Relaxed structures: WMoO6

In WMoO6, one O atom in 24 (next to 1 W) was replaced by N, F or Cl. All runs used one cell of 32 atoms, in which the atoms and the lattice relaxed.

WMoO6 (P4cc), relaxed in r2SCAN:
{"group": "P4cc", "cell": {"a": 5.18, "c": 8.082}, "sites": [["Mo", "2a", 0, 0, 0.2915], ["O", "2a", 0, 0, 0.0019], ["O", "2b", 0.5, 0.5, 0.4961], ["O", "8d", 0.2007, 0.2985, 0.7499], ["W", "2b", 0.5, 0.5, 0.2107]]}

N substituting for O (next to 1 W) in WMoO6 (P4cc), 1 in 24, spin-polarized, relaxed in r2SCAN:
{"group": "I4", "cell": {"a": 7.346, "c": 16.135}, "sites": [["Mo", "4b", 0, 0.5, 0.1454], ["Mo", "4b", 0, 0.5, 0.3954], ["N", "2a", 0, 0, 0.2447], ["O", "2a", 0, 0, 0.4996], ["O", "2a", 0, 0, 0.7491], ["O", "2a", 0, 0, 0.9973], ["O", "4b", 0, 0.5, 0.001], ["O", "4b", 0, 0.5, 0.2509], ["O", "8c", 0.0478, 0.2507, 0.8752], ["O", "8c", 0.0478, 0.7496, 0.6258], ["O", "8c", 0.048, 0.7489, 0.1241], ["O", "8c", 0.0485, 0.251, 0.3744], ["W", "2a", 0, 0, 0.106], ["W", "2a", 0, 0, 0.3562], ["W", "2a", 0, 0, 0.6071], ["W", "2a", 0, 0, 0.8569]]}

N substituting for O (next to 1 W) in WMoO6 (P4cc), 1 in 24, spin-polarized, relaxed in PBEsol:
{"group": "I4", "cell": {"a": 7.375, "c": 15.935}, "sites": [["Mo", "4b", 0, 0.5, 0.1441], ["Mo", "4b", 0, 0.5, 0.3941], ["N", "2a", 0, 0, 0.2439], ["O", "2a", 0, 0, 0.4989], ["O", "2a", 0, 0, 0.7481], ["O", "2a", 0, 0, 0.9962], ["O", "4b", 0, 0.5, 0.0019], ["O", "4b", 0, 0.5, 0.2517], ["O", "8c", 0.0449, 0.2509, 0.8751], ["O", "8c", 0.0453, 0.7493, 0.6258], ["O", "8c", 0.0455, 0.2512, 0.3743], ["O", "8c", 0.0457, 0.7489, 0.1243], ["W", "2a", 0, 0, 0.1074], ["W", "2a", 0, 0, 0.357], ["W", "2a", 0, 0, 0.6085], ["W", "2a", 0, 0, 0.8583]]}

F substituting for O (next to 1 W) in WMoO6 (P4cc), 1 in 24, relaxed in r2SCAN:
{"group": "I4", "cell": {"a": 7.413, "c": 15.851}, "sites": [["F", "2a", 0, 0, 0.2518], ["Mo", "4b", 0, 0.5, 0.1429], ["Mo", "4b", 0, 0.5, 0.3917], ["O", "2a", 0, 0, 0.4965], ["O", "2a", 0, 0, 0.745], ["O", "2a", 0, 0, 0.9954], ["O", "4b", 0, 0.5, 0.251], ["O", "4b", 0, 0.5, 0.4998], ["O", "8c", 0.0366, 0.7509, 0.1252], ["O", "8c", 0.0377, 0.7504, 0.6243], ["O", "8c", 0.0405, 0.25, 0.8731], ["O", "8c", 0.0424, 0.2491, 0.3747], ["W", "2a", 0, 0, 0.105], ["W", "2a", 0, 0, 0.3763], ["W", "2a", 0, 0, 0.6133], ["W", "2a", 0, 0, 0.8565]]}

F substituting for O (next to 1 W) in WMoO6 (P4cc), 1 in 24, relaxed in PBEsol:
{"group": "I4", "cell": {"a": 7.486, "c": 15.697}, "sites": [["F", "2a", 0, 0, 0.2504], ["Mo", "4b", 0, 0.5, 0.141], ["Mo", "4b", 0, 0.5, 0.3899], ["O", "2a", 0, 0, 0.4969], ["O", "2a", 0, 0, 0.7451], ["O", "2a", 0, 0, 0.9953], ["O", "4b", 0, 0.5, 0.0001], ["O", "4b", 0, 0.5, 0.2512], ["O", "8c", 0.0197, 0.7506, 0.125], ["O", "8c", 0.0204, 0.75, 0.6243], ["O", "8c", 0.025, 0.2501, 0.8734], ["O", "8c", 0.0259, 0.2494, 0.3741], ["W", "2a", 0, 0, 0.1069], ["W", "2a", 0, 0, 0.3775], ["W", "2a", 0, 0, 0.6166], ["W", "2a", 0, 0, 0.8593]]}
